Crystal record: CuMn2Co3O8 (R-3m)

The starting structure is that of CuCo5O8 (R-3m), with the Co on one of its sites replaced by Mn.

VASP relaxed the atoms and the lattice in PBE+U, with PBE PAW potentials (O, Mn_pv, Co, Cu), a 520 eV cutoff, Gaussian smearing of 0.05 eV, U = 3.9 eV on Mn d, U = 3.32 eV on Co d and 5×5×5 k-points along the computed cell's own vectors. r2SCAN was run once at that geometry, with no U, from the same starting spins. The spins are collinear and spin–orbit coupling is left out, so no moment has an orbital part. An atom's moment is the part within a sphere round it, so the atoms' moments needn't add up to the cell's. In a test, such moments on V to Ni lay typically 0.2 to 0.4 μB from measured ordered moments. In a test, a search of spin orders like the one below ended with antiparallel spins for three in four known antiferromagnets, and with parallel ones for seven in eight ferromagnets.

Computing times, on virtual CPUs of a shared Intel Xeon server
Method | k-points | Work | Runs | Total CPU time
PBE+U (VASP) | 5×5×5 | 1 cell of 28 atoms, relaxed | 34 | 33 h
r2SCAN (VASP) | 5×5×5 | 1 cell of 28 atoms, fixed geometry | 1 | 1.9 h
A total includes any relaxation, mostly from another method's geometry, and further runs for band edges, spin states, other properties or references, whose cells and meshes can differ.

The PBE+U formation energy is against the pure elements, each relaxed by the same method but with no U on Mn or Co. It includes the fitted corrections of Wang et al. (2021) that the Materials Project uses: −0.687 eV for each O, −1.668 eV for each Mn and −1.638 eV for each Co. In a test on known compounds, such values lay typically 0.05 eV per atom from measured enthalpies, and over 0.18 in one case of ten. It doesn't show whether the crystal is stable against other compounds.

The crystal is trigonal (R-3m). Its 28-atom cell in extended XYZ format, in Å:
28
Lattice="2.9206 -5.0587 0 2.9206 5.0587 0 2.9206 -1.6862 9.7189" pbc="T T T"
O 5.841 0 3.873
O 2.921 1.686 0.987
O 4.537 0.753 5.933
O 5.841 1.506 8.645
O 7.145 -0.753 8.645
O 4.537 -0.753 8.645
O 4.225 -4.306 5.933
O 5.841 -1.506 5.933
O 5.841 -3.372 8.732
O 2.921 -1.686 5.846
O 1.616 -0.933 1.074
O 2.921 -0.18 3.786
O 4.225 -2.439 3.786
O 4.537 2.619 3.786
O 4.225 -0.933 1.074
O 2.921 -3.192 1.074
Mn 2.921 1.686 3.047
Mn 5.841 0 1.813
Mn 2.921 -1.686 7.906
Mn 5.841 -3.372 6.672
Co 2.921 -3.372 4.859
Co 4.381 -0.843 4.859
Co 1.46 -0.843 4.859
Co 2.921 0 0
Co 1.46 -2.529 0
Co 1.46 2.529 0
Cu 5.841 0 7.289
Cu 2.921 -1.686 2.43

Spin moments in μB, in the same order of atoms:
PBE+U: −0.01 −0.01 0.13 0.13 0.13 0.13 0.13 0.13 0.01 0.01 −0.13 −0.13 −0.13 −0.13 −0.13 −0.13 4.45 4.45 −4.45 −4.45 0.00 0.00 0.00 0.00 0.00 0.00 0.76 −0.76
r2SCAN: 0.00 0.00 0.11 0.11 0.11 0.11 0.11 0.11 0.00 0.00 −0.11 −0.11 −0.11 −0.11 −0.11 −0.11 4.27 4.27 −4.27 −4.27 0.00 0.00 0.00 0.00 0.00 0.00 0.78 −0.78

Property | Method and value
Net spin moment of the 28-atom cell | PBE+U gives 0.00 μB, r2SCAN gives 0.00 μB
Formation energy | PBE+U gives −1.480 eV/atom
Volume | PBE+U gives 10.26 Å³ per atom

In PBE+U the state given has antiparallel spins that cancel, and a gap at the computed k-points. Its spins started with sizes of 5 μB on Mn and 1 μB on Cu. The cell was doubled to hold this order. The crystal was first relaxed from a start with parallel spins, and two other patterns of signs were then tried at that geometry. The lower lay 3 meV per atom of Cu or Mn below the first state, so it was relaxed in its turn and is the one given. The first had antiparallel spins that don't cancel, with a net moment of 16.00 μB for this cell. So small a difference leaves the true order open. The same was done from high starting moments on Co, which ended 65 meV per atom higher, with up to 3.0 μB on Co. The relaxation kept the symmetry of the atoms and their starting spins. Any distortions of under 0.02 Å were then averaged out.